Relaxed structures: Cd2Zn2S3Se

One point defect at a time was put into Cd2Zn2S3Se: S vacancy (site 2 of 3); Zn vacancy (next to 3 S and 1 Se); Cd vacancy (next to 1 S and 3 Se). The perfect cell has 32 atoms. Its lattice was held, and the atoms relaxed.

Cd2Zn2S3Se (P3m1), relaxed in PBEsol (VASP):
{"group": "P3m1", "cell": {"a": 3.976, "c": 13.262}, "sites": [["Cd", "1c", "2/3", "1/3", 0.2496], ["Cd", "1c", "2/3", "1/3", 0.7377], ["S", "1b", "1/3", "2/3", 0.3228], ["S", "1c", "2/3", "1/3", 0.0597], ["S", "1c", "2/3", "1/3", 0.5487], ["Se", "1b", "1/3", "2/3", 0.8253], ["Zn", "1b", "1/3", "2/3", 0.0088], ["Zn", "1b", "1/3", "2/3", 0.4975]]}

A neutral S vacancy (site 2 of 3) in Cd2Zn2S3Se (P3m1), 32-atom cell, relaxed in PBEsol (VASP):
{"group": "P3m1", "cell": {"a": 7.951, "c": 13.262}, "sites": [["Cd", "1c", "2/3", "1/3", 0.2623], ["Cd", "1c", "2/3", "1/3", 0.7459], ["Cd", "3d", 0.1321, 0.2642, 0.7431], ["Cd", "3d", 0.1699, 0.3398, 0.2629], ["S", "1c", "2/3", "1/3", 0.4534], ["S", "1c", "2/3", "1/3", 0.9386], ["S", "3d", 0.0127, 0.5064, 0.6862], ["S", "3d", 0.1642, 0.3283, 0.9376], ["S", "3d", 0.1676, 0.3351, 0.4557], ["Se", "1a", 0, 0, 0.1818], ["Se", "3d", 0.5005, 0.0009, 0.1728], ["Zn", "1a", 0, 0, 0.4732], ["Zn", "1a", 0, 0, 0.9963], ["Zn", "3d", 0.0016, 0.5008, 0.9854], ["Zn", "3d", 0.5036, 0.0071, 0.5136]]}

A neutral Zn vacancy (next to 3 S and 1 Se) in Cd2Zn2S3Se (P3m1), 32-atom cell, relaxed in PBEsol (VASP):
{"group": "P3m1", "cell": {"a": 7.951, "c": 13.262}, "sites": [["Cd", "1c", "2/3", "1/3", 0.261], ["Cd", "1c", "2/3", "1/3", 0.7529], ["Cd", "3d", 0.1559, 0.3117, 0.2617], ["Cd", "3d", 0.1672, 0.3343, 0.757], ["S", "1a", 0, 0, 0.6804], ["S", "1c", "2/3", "1/3", 0.4502], ["S", "1c", "2/3", "1/3", 0.9433], ["S", "3d", 0.001, 0.5005, 0.6777], ["S", "3d", 0.1658, 0.3316, 0.4506], ["S", "3d", 0.1687, 0.3374, 0.9435], ["Se", "1a", 0, 0, 0.1505], ["Se", "3d", 0.0045, 0.5023, 0.1752], ["Zn", "1a", 0, 0, 0.5069], ["Zn", "3d", 0.0097, 0.5049, 0.9854], ["Zn", "3d", 0.5001, 0.0002, 0.5034]]}

A neutral Cd vacancy (next to 1 S and 3 Se) in Cd2Zn2S3Se (P3m1), 32-atom cell, relaxed in PBEsol (VASP):
{"group": "P3m1", "cell": {"a": 7.951, "c": 13.262}, "sites": [["Cd", "1b", "1/3", "2/3", 0.7477], ["Cd", "3d", 0.3193, 0.1596, 0.2582], ["Cd", "3d", 0.3331, 0.1666, 0.7512], ["S", "1b", "1/3", "2/3", 0.4414], ["S", "1b", "1/3", "2/3", 0.9386], ["S", "1c", "2/3", "1/3", 0.6758], ["S", "3d", 0.166, 0.332, 0.6763], ["S", "3d", 0.3314, 0.1657, 0.4484], ["S", "3d", 0.3315, 0.1658, 0.9436], ["Se", "1c", "2/3", "1/3", 0.1763], ["Se", "3d", 0.191, 0.3819, 0.1819], ["Zn", "1c", "2/3", "1/3", 0.4976], ["Zn", "1c", "2/3", "1/3", 0.9907], ["Zn", "3d", 0.1685, 0.3369, 0.9979], ["Zn", "3d", 0.1736, 0.3472, 0.4989]]}
